Relaxed structures: Cu3SbS4

In Cu3SbS4, one Sb atom in 4 was replaced by Si, As or W. All runs used one cell of 32 atoms, in which the atoms and the lattice relaxed.

Si substituting for Sb in Cu3SbS4 (I-42m), 1 in 4, relaxed in PBEsol (VASP):
{"group": "I-4m2", "cell": {"a": 7.474, "c": 21.147}, "sites": [["Cu", "4e", 0, 0, 0.2537], ["Cu", "4f", 0, 0.5, 0.0003], ["Cu", "16j", 0.2439, 0.2452, 0.8777], ["S", "8i", 0, 0.2309, 0.1841], ["S", "8i", 0, 0.2394, 0.6801], ["S", "8i", 0, 0.2401, 0.9417], ["S", "8i", 0, 0.2659, 0.433], ["Sb", "2b", 0, 0, 0.5], ["Sb", "2c", 0, 0.5, 0.25], ["Sb", "2d", 0, 0.5, 0.75], ["Si", "2a", 0, 0, 0]]}

As substituting for Sb in Cu3SbS4 (I-42m), 1 in 4, relaxed in PBEsol (VASP):
{"group": "I-4m2", "cell": {"a": 7.52, "c": 21.21}, "sites": [["As", "2a", 0, 0, 0], ["Cu", "4e", 0, 0, 0.2528], ["Cu", "4f", 0, 0.5, 0.5007], ["Cu", "16j", 0.2459, 0.247, 0.8766], ["S", "8i", 0, 0.2315, 0.1841], ["S", "8i", 0, 0.2374, 0.6811], ["S", "8i", 0, 0.2533, 0.9374], ["S", "8i", 0, 0.2665, 0.4332], ["Sb", "2b", 0, 0, 0.5], ["Sb", "2c", 0, 0.5, 0.25], ["Sb", "2d", 0, 0.5, 0.75]]}

W substituting for Sb in Cu3SbS4 (I-42m), 1 in 4, relaxed in PBEsol (VASP):
{"group": "I-4m2", "cell": {"a": 7.533, "c": 21.098}, "sites": [["Cu", "4e", 0, 0, 0.2548], ["Cu", "4f", 0, 0.5, 0.5012], ["Cu", "16j", 0.2451, 0.2482, 0.1239], ["S", "8i", 0, 0.2268, 0.1849], ["S", "8i", 0, 0.2391, 0.6795], ["S", "8i", 0, 0.2448, 0.9392], ["S", "8i", 0, 0.268, 0.4339], ["Sb", "2b", 0, 0, 0.5], ["Sb", "2c", 0, 0.5, 0.25], ["Sb", "2d", 0, 0.5, 0.75], ["W", "2a", 0, 0, 0]]}
